Relaxed structures: Sc6GaTe2

In Sc6GaTe2, a fraction x of the Sc atoms was replaced by Zr. Every composition used one cell of 9 atoms with 6 of these sites, and the atoms and the lattice relaxed.

Sc6GaTe2 (P-62m), relaxed in r2SCAN (VASP):
{"group": "P-62m", "cell": {"a": 7.681, "c": 3.97}, "sites": [["Ga", "1a", 0, 0, 0], ["Sc", "3f", 0, 0.6049, 0], ["Sc", "3g", 0, 0.2412, 0.5], ["Te", "2d", "1/3", "2/3", 0.5]]}

ZrSc5GaTe2 (Amm2), relaxed in PBEsol (VASP):
{"group": "Amm2", "cell": {"a": 3.888, "b": 13.255, "c": 7.574}, "sites": [["Ga", "2a", 0, 0, 0.9967], ["Sc", "2a", 0, 0, 0.5913], ["Sc", "4d", 0, 0.1959, 0.2012], ["Sc", "4e", 0.5, 0.121, 0.88], ["Te", "4e", 0.5, 0.1685, 0.5024], ["Zr", "2b", 0.5, 0, 0.2448]]}

Zr4Sc2GaTe2 (Amm2), relaxed in PBEsol (VASP):
{"group": "Amm2", "cell": {"a": 3.836, "b": 13.038, "c": 7.575}, "sites": [["Ga", "2a", 0, 0, 0.9979], ["Sc", "4e", 0.5, 0.1216, 0.8752], ["Te", "4e", 0.5, 0.169, 0.5026], ["Zr", "2a", 0, 0, 0.5873], ["Zr", "2b", 0.5, 0, 0.246], ["Zr", "4d", 0, 0.2, 0.2066]]}

Zr5ScGaTe2 (Amm2), relaxed in PBEsol (VASP):
{"group": "Amm2", "cell": {"a": 3.878, "b": 13.074, "c": 7.504}, "sites": [["Ga", "2a", 0, 0, 0.9971], ["Sc", "2b", 0.5, 0, 0.7558], ["Te", "4e", 0.5, 0.1643, 0.5023], ["Zr", "2a", 0, 0, 0.4002], ["Zr", "4d", 0, 0.2063, 0.8006], ["Zr", "4e", 0.5, 0.1235, 0.1206]]}

Zr6GaTe2 (P-62m), relaxed in PBEsol (VASP):
{"group": "P-62m", "cell": {"a": 7.534, "c": 3.887}, "sites": [["Ga", "1a", 0, 0, 0], ["Te", "2d", "1/3", "2/3", 0.5], ["Zr", "3f", 0, 0.5939, 0], ["Zr", "3g", 0, 0.2452, 0.5]]}
